Relaxed structures: TiTaRe2

One point defect at a time was put into TiTaRe2: Ti vacancy; Ti-on-Ta antisite. The perfect cell has 32 atoms. Its lattice was held, and the atoms relaxed.

TiTaRe2 (Fm-3m), relaxed in r2SCAN (VASP):
{"group": "Fm-3m", "cell": {"a": 6.302}, "sites": [["Re", "8c", 0.25, 0.25, 0.25], ["Ta", "4b", 0, 0, 0.5], ["Ti", "4a", 0, 0, 0]]}

A neutral Ti vacancy in TiTaRe2 (Fm-3m), 32-atom cell, relaxed in r2SCAN (VASP):
{"group": "Fm-3m", "cell": {"a": 12.603}, "sites": [["Re", "32f", 0.1247, 0.1247, 0.3753], ["Re", "32f", 0.1248, 0.1248, 0.1248], ["Ta", "8c", 0.25, 0.25, 0.25], ["Ta", "24e", 0, 0, 0.2477], ["Ti", "4b", 0, 0, 0.5], ["Ti", "24d", 0, 0.25, 0.25]]}

A neutral Ti vacancy in TiTaRe2 (Fm-3m), 32-atom cell, relaxed in PBE (GPAW):
{"group": "Fm-3m", "cell": {"a": 12.654}, "sites": [["Re", "32f", 0.1247, 0.1247, 0.3753], ["Re", "32f", 0.1248, 0.1248, 0.1248], ["Ta", "8c", 0.25, 0.25, 0.25], ["Ta", "24e", 0, 0, 0.2477], ["Ti", "4b", 0, 0, 0.5], ["Ti", "24d", 0, 0.25, 0.25]]}

A neutral Ti-on-Ta antisite in TiTaRe2 (Fm-3m), 32-atom cell, relaxed in r2SCAN (VASP):
{"group": "Fm-3m", "cell": {"a": 12.603}, "sites": [["Re", "32f", 0.1247, 0.1247, 0.3753], ["Re", "32f", 0.1249, 0.1249, 0.1249], ["Ta", "4a", 0, 0, 0], ["Ta", "24d", 0, 0.25, 0.25], ["Ti", "4b", 0, 0, 0.5], ["Ti", "8c", 0.25, 0.25, 0.25], ["Ti", "24e", 0, 0, 0.2513]]}

A neutral Ti-on-Ta antisite in TiTaRe2 (Fm-3m), 32-atom cell, relaxed in PBE (GPAW):
{"group": "Fm-3m", "cell": {"a": 12.654}, "sites": [["Re", "32f", 0.1247, 0.1247, 0.3753], ["Re", "32f", 0.1249, 0.1249, 0.1249], ["Ta", "4a", 0, 0, 0], ["Ta", "24d", 0, 0.25, 0.25], ["Ti", "4b", 0, 0, 0.5], ["Ti", "8c", 0.25, 0.25, 0.25], ["Ti", "24e", 0, 0, 0.2513]]}
